Relaxed structures: MgGeO3

In MgGeO3, one O atom in 30 (4-fold site) was replaced by C or Si. All runs used one cell of 50 atoms, in which the atoms and the lattice relaxed.

C substituting for O (4-fold site) in MgGeO3 (Cmcm), 1 in 30, spin-polarized, relaxed in HSE06:
{"group": "C2", "cell": {"a": 14.053, "b": 9.357, "c": 8.968, "beta": 128.93}, "sites": [["C", "2b", 0, 0.2341, 0.5], ["Ge", "4c", 0.0015, 0.7986, 0.7534], ["Ge", "4c", 0.0995, 0.3004, 0.2491], ["Ge", "4c", 0.1048, 0.2987, 0.7625], ["Ge", "4c", 0.1979, 0.7999, 0.7457], ["Ge", "4c", 0.2004, 0.7998, 0.25], ["Mg", "2a", 0, 0.0404, 0], ["Mg", "2b", 0, 0.5578, 0.5], ["Mg", "4c", 0.1004, 0.0484, 0.4891], ["Mg", "4c", 0.103, 0.5398, 0.0079], ["Mg", "4c", 0.1972, 0.5616, 0.4965], ["Mg", "4c", 0.2038, 0.0387, 0.0112], ["O", "2a", 0, 0.384, 0], ["O", "4c", 0.0245, 0.1685, 0.8186], ["O", "4c", 0.0249, 0.4325, 0.306], ["O", "4c", 0.0749, 0.9304, 0.6889], ["O", "4c", 0.0762, 0.6704, 0.1902], ["O", "4c", 0.0986, 0.7173, 0.4975], ["O", "4c", 0.0992, 0.8831, 0.9994], ["O", "4c", 0.1239, 0.9287, 0.3103], ["O", "4c", 0.1239, 0.6704, 0.8071], ["O", "4c", 0.1782, 0.172, 0.194], ["O", "4c", 0.1806, 0.4333, 0.6957], ["O", "4c", 0.1979, 0.2157, 0.5001], ["O", "4c", 0.2013, 0.3836, 0.003], ["O", "4c", 0.2255, 0.4302, 0.3116], ["O", "4c", 0.2307, 0.1699, 0.8198]]}

C substituting for O (4-fold site) in MgGeO3 (Cmcm), 1 in 30, spin-polarized, relaxed in PBEsol:
{"group": "C2", "cell": {"a": 14.135, "b": 9.388, "c": 8.995, "beta": 128.98}, "sites": [["C", "2b", 0, 0.2341, 0.5], ["Ge", "4c", 0.001, 0.7988, 0.7524], ["Ge", "4c", 0.0995, 0.3004, 0.2492], ["Ge", "4c", 0.1044, 0.2991, 0.7611], ["Ge", "4c", 0.1985, 0.7992, 0.7467], ["Ge", "4c", 0.2001, 0.7998, 0.2496], ["Mg", "2a", 0, 0.0405, 0], ["Mg", "2b", 0, 0.5571, 0.5], ["Mg", "4c", 0.1017, 0.5402, 0.0049], ["Mg", "4c", 0.102, 0.0496, 0.4952], ["Mg", "4c", 0.1987, 0.5609, 0.4993], ["Mg", "4c", 0.2016, 0.0391, 0.0057], ["O", "2a", 0, 0.3844, 0], ["O", "4c", 0.0244, 0.1672, 0.8181], ["O", "4c", 0.0248, 0.4346, 0.3056], ["O", "4c", 0.0759, 0.932, 0.6902], ["O", "4c", 0.0764, 0.6689, 0.1906], ["O", "4c", 0.0987, 0.7166, 0.4979], ["O", "4c", 0.0991, 0.8834, 0.9992], ["O", "4c", 0.1236, 0.6686, 0.8071], ["O", "4c", 0.1237, 0.9304, 0.31], ["O", "4c", 0.1781, 0.1699, 0.1941], ["O", "4c", 0.181, 0.4349, 0.6959], ["O", "4c", 0.198, 0.2155, 0.5001], ["O", "4c", 0.201, 0.3839, 0.0024], ["O", "4c", 0.225, 0.4313, 0.3107], ["O", "4c", 0.23, 0.1677, 0.8184]]}

C substituting for O (4-fold site) in MgGeO3 (Cmcm), 1 in 30, spin-polarized, relaxed in r2SCAN:
{"group": "C2", "cell": {"a": 14.08, "b": 9.361, "c": 8.976, "beta": 128.93}, "sites": [["C", "2b", 0, 0.2337, 0.5], ["Ge", "4c", 0.0011, 0.7988, 0.7527], ["Ge", "4c", 0.0995, 0.3005, 0.2491], ["Ge", "4c", 0.1046, 0.2988, 0.7617], ["Ge", "4c", 0.1983, 0.7995, 0.7464], ["Ge", "4c", 0.2001, 0.7997, 0.2496], ["Mg", "2a", 0, 0.0409, 0], ["Mg", "2b", 0, 0.5572, 0.5], ["Mg", "4c", 0.1017, 0.0486, 0.4933], ["Mg", "4c", 0.1017, 0.5405, 0.0048], ["Mg", "4c", 0.1983, 0.5608, 0.4986], ["Mg", "4c", 0.2025, 0.0393, 0.0079], ["O", "2a", 0, 0.3843, 0], ["O", "4c", 0.0246, 0.1681, 0.8187], ["O", "4c", 0.0248, 0.4335, 0.306], ["O", "4c", 0.0754, 0.9312, 0.6893], ["O", "4c", 0.076, 0.6697, 0.19], ["O", "4c", 0.0988, 0.7171, 0.4978], ["O", "4c", 0.0991, 0.8832, 0.9991], ["O", "4c", 0.1237, 0.6696, 0.8072], ["O", "4c", 0.1239, 0.9296, 0.3104], ["O", "4c", 0.178, 0.1709, 0.1938], ["O", "4c", 0.1807, 0.4339, 0.6957], ["O", "4c", 0.198, 0.2156, 0.5002], ["O", "4c", 0.2011, 0.3837, 0.0027], ["O", "4c", 0.2253, 0.4306, 0.3114], ["O", "4c", 0.2305, 0.1688, 0.8196]]}

Si substituting for O (4-fold site) in MgGeO3 (Cmcm), 1 in 30, relaxed in HSE06:
50
Lattice="-6.9754 -4.7175 -0.1512 7.1384 -4.9586 -0.1078 1.3522 5.0068 7.2832" pbc="T T T"
Ge -1.319 -4.769 -0.128
Ge -0.047 -0.052 0.022
O 1.507 -8.512 0.097
O -1.236 -8.416 0.086
O 2.99 -3.486 0.064
O 0.031 -3.544 0.209
O -2.788 -3.628 0.276
Mg 0 -7.209 1.247
Mg 1.226 -2.243 1.532
Mg -4.264 -3.094 1.558
O -1.252 -5.58 1.668
O 3.936 -5.484 1.697
Si 2.191 -5.715 1.769
O 2.763 -0.781 1.789
O -0.071 -0.722 1.828
Mg 4.198 -2.21 2.016
Mg -1.632 -1.968 2.007
O 0.006 -3.43 2.944
O 5.745 -3.654 2.97
O -2.761 -3.502 2.97
O 3.057 -3.39 3.182
O 1.442 1.148 3.199
Ge -1.318 -4.721 3.408
Ge 4.296 -4.698 3.634
Ge 1.404 -4.511 3.571
Ge -0.039 0.087 3.604
Ge 2.776 -0.099 3.693
O 0.011 -5.894 4.05
O 4.215 -1.177 3.962
O -1.455 -1.064 3.958
O 1.337 -1.191 4.09
O -3.982 -1.097 4.25
Mg 1.455 2.367 4.903
O -1.253 -3.801 5.126
Mg -2.694 -2.425 5.109
O 1.525 -3.86 5.263
O 2.831 0.851 5.327
O 0.01 0.978 5.342
O -2.732 1.026 5.428
Mg 3.049 -2.451 5.498
Mg 0.159 -2.319 5.51
Mg 5.876 -2.405 5.665
O 4.428 -1.166 6.543
O 1.367 -1.065 6.743
O -1.326 -1.003 6.706
Ge -2.784 0.066 7.028
Ge 5.611 0.19 7.011
O 2.699 3.74 6.961
O -0.154 3.852 7.036
Ge 2.8 0.299 7.099

Si substituting for O (4-fold site) in MgGeO3 (Cmcm), 1 in 30, relaxed in PBEsol:
50
Lattice="-7.0405 -4.7556 -0.0883 7.1399 -4.9023 -0.0713 1.3775 4.9335 7.214" pbc="T T T"
Ge -1.357 -4.761 -0.07
Ge -0.051 -0.054 0.025
O 1.454 -8.489 0.199
O -1.307 -8.381 0.217
O 3.009 -3.4 0.201
O -2.818 -3.604 0.332
O -0.022 -3.496 0.289
Mg -0.016 -7.205 1.395
Mg -4.299 -3.197 1.648
Mg 1.288 -2.25 1.608
O -1.308 -5.613 1.708
O 3.958 -5.467 1.736
Si 2.212 -5.743 1.819
Mg 4.193 -2.28 1.82
O -0.068 -0.757 1.819
O 2.785 -0.766 1.764
Mg -1.605 -2.086 1.904
O 5.744 -3.611 3.019
O -0.059 -3.443 3.008
O -2.813 -3.537 3.051
O 3.024 -3.355 3.181
O 1.436 1.149 3.215
Ge -1.367 -4.782 3.453
Ge 4.279 -4.682 3.624
Ge 1.373 -4.542 3.598
Ge -0.048 0.049 3.598
Ge 2.793 -0.128 3.708
O -1.474 -1.123 3.945
O 4.242 -1.21 3.967
O -0.021 -5.968 4.067
O 1.352 -1.251 4.064
O -4.045 -1.149 4.196
Mg -2.743 -2.482 5.036
Mg 1.455 2.363 5.001
O -1.309 -3.855 5.187
O 1.477 -3.887 5.303
O 0.004 0.921 5.345
O 2.841 0.851 5.345
O -2.776 0.968 5.407
Mg 2.972 -2.458 5.525
Mg 0.094 -2.364 5.499
Mg 5.821 -2.427 5.594
O 4.411 -1.183 6.543
O -1.343 -1.094 6.682
O 1.377 -1.143 6.73
O 2.719 3.64 6.853
O -0.138 3.759 6.947
Ge -2.828 -0.027 6.989
Ge 5.624 0.171 7
Ge 2.804 0.246 7.11

Si substituting for O (4-fold site) in MgGeO3 (Cmcm), 1 in 30, relaxed in r2SCAN:
50
Lattice="-7.0101 -4.7439 -0.0889 7.1117 -4.894 -0.0761 1.3683 4.9268 7.2218" pbc="T T T"
Ge -1.353 -4.75 -0.076
Ge -0.051 -0.056 0.024
O 1.453 -8.48 0.191
O -1.294 -8.37 0.207
O 2.988 -3.408 0.187
O -2.805 -3.6 0.34
O -0.012 -3.512 0.285
Mg -0.016 -7.186 1.348
Mg -4.288 -3.168 1.647
Mg 1.274 -2.254 1.554
O -1.298 -5.596 1.706
O 3.923 -5.462 1.739
Si 2.178 -5.711 1.803
O -0.067 -0.754 1.82
O 2.775 -0.77 1.767
Mg 4.188 -2.264 1.915
Mg -1.605 -2.068 1.948
O 5.707 -3.623 3.012
O -2.805 -3.534 3.048
O -0.054 -3.443 3.003
O 3.011 -3.365 3.21
O 1.426 1.135 3.207
Ge -1.357 -4.764 3.455
Ge 4.262 -4.688 3.646
Ge 1.369 -4.524 3.596
Ge -0.047 0.048 3.596
Ge 2.781 -0.121 3.7
O 4.224 -1.2 3.953
O -1.457 -1.12 3.952
O -0.022 -5.937 4.078
O 1.35 -1.232 4.076
O -4.013 -1.144 4.236
Mg 1.444 2.357 4.947
Mg -2.734 -2.47 5.08
O -1.305 -3.842 5.189
O 1.468 -3.884 5.299
O 2.825 0.843 5.339
O 0.002 0.924 5.343
O -2.757 0.962 5.421
Mg 2.968 -2.462 5.492
Mg 0.095 -2.352 5.507
Mg 5.808 -2.416 5.625
O 4.392 -1.164 6.522
O -1.344 -1.073 6.677
O 1.363 -1.127 6.723
O 2.707 3.65 6.872
Ge -2.816 -0.016 7.009
Ge 5.6 0.177 7
O -0.143 3.766 6.957
Ge 2.787 0.239 7.093
